Monoclinic CsHF from first principles

The starting structure is a calculated one from the Alexandria database (agm001016571).

How was it computed?
We optimised the atoms and lattice with plane-wave PBEsol in VASP, keeping the symmetry. We then ran the hybrid HSE06 (our DFT code) on the result. For comparison we relaxed it with the machine-learned potential PET-MAD-S 1.6.

Computing times, on virtual CPUs of a shared Intel Xeon server
Method | k-points | One run
PBEsol (VASP) | 6×6×3 | not given
r2SCAN (our DFT code) | 6×6×3 | 27 s on 1 CPU
SCAN+rVV10 (VASP) | 6×6×3 | not given
DSH (our DFT code) | 4×4×2 | 72 s on 1 CPU
HSE06 (our DFT code) | 4×4×2 | 57 s on 1 CPU
RPA@r2SCAN (VASP) | n/a | not given
HSE06+BSE (VASP) | 5×5×3 | not given
PET-MAD-S 1.6 | n/a | under 1 s on 1 CPU
One run is the wall time to compute the 6-atom cell from scratch, at fixed geometry with those k-points, plus any analysis of its bands, orbitals and charges, which differs between methods. One run of DSH (our DFT code) leaves out the run for its permittivity. Semilocal runs correct the energies, forces and stresses of HSE06 (our DFT code) for a coarse k-mesh, and a single run's time leaves them out. The time of a method with +BSE in its name includes its semilocal bands and screening, but not the run whose gap it borrows. The RPA's time for a cell covers about twenty starts of its program, on the primitive cell and several k-meshes, which count as one run.

The HSE06 k-mesh is coarse, which can put its gap about 0.05 eV off.

What does the calculation predict?
Property | Method and value
Band gap (eV) | PBEsol gives 5.65, HSE06 gives 7.36
Formation energy (eV/atom) | PBEsol gives −1.764, PET-MAD-S 1.6 gives −1.857
Volume per atom (Å³) | PBEsol gives 22.52, PET-MAD-S 1.6 gives 22.95
Mean static permittivity | PBEsol gives 6.4
Bulk modulus (GPa) | PET-MAD-S 1.6 gives 14
Mean electronic permittivity | PBEsol gives 2.21

In PBEsol the gap is direct; the valence edge is mainly F p; the conduction edge is mainly Cs d. The hybrid DSH in our DFT code disagrees on the band gap, giving 10.92 eV. Local-orbital rev-vdW-DF2 in the program CP2K has no result, as its relaxation didn't settle in 14 steps. Excitons were added by the Bethe-Salpeter equation (HSE06+BSE, in VASP), on PBEsol bands moved rigidly to the gap of HSE06. In tests, such excitons' binding energies lay up to 35% above those of published calculations. The ions are held still. In a polar crystal their screening weakens the real binding, at times severalfold if it is well under 1 eV. The equation's k-mesh and limited bands can put its refractive index 5% off, or 10% near the absorption edge. HSE06's gap is often 1 to 3 eV too narrow in a wide-gap crystal, and about 1 eV in a thin film, which puts the excitons too low by as much, and an index up to 15% too high. In HSE06+BSE, the lowest direct exciton's binding energy is 1.33 eV, the lowest bright exciton's energy is 6.03 eV and the mean refractive index at 589 nm is 1.61. The binding energy counts from the smallest direct gap, and that exciton is bright. The cohesive energies that follow leave out zero-point motion and spin-orbit coupling. Auxiliary-field quantum Monte Carlo (AFQMC, in our DFT code with VASP) gives a cohesive energy of 3.22 ± 0.08 eV/atom at the PBEsol geometry, while PBEsol gives 3.24, r2SCAN gives 3.16, Hartree-Fock gives 2.19 and the RPA on Hartree-Fock's orbitals gives 3.02.

What is known of its stability?
At 0 K, PBEsol finds almost no stiffness against one strain. The RPA's numerical error is about 5 meV per atom in a crystal with a clear gap and 15 in one without, or at times three times that, so it doesn't resolve smaller differences. In RPA@r2SCAN (VASP), at the PBEsol geometry and so with some strain energy, this crystal's formation energy from the elements is −1.863 eV/atom.

Where are the atoms?
The crystal is monoclinic (C2/m). Its primitive cell in POSCAR format:
CsHF
1.0
2.9169 -2.9169 -0.0067
2.9169 2.9169 -0.0067
-2.7774 0 7.9483
H F Cs
2 2 2
Direct
0.4747 0.4747 0.9513
0.5253 0.5253 0.0487
0.3284 0.3284 0.6635
0.6716 0.6716 0.3365
0.1561 0.1561 0.3043
0.8439 0.8439 0.6957

Cs has 5 F at 2.85 to 2.93 Å.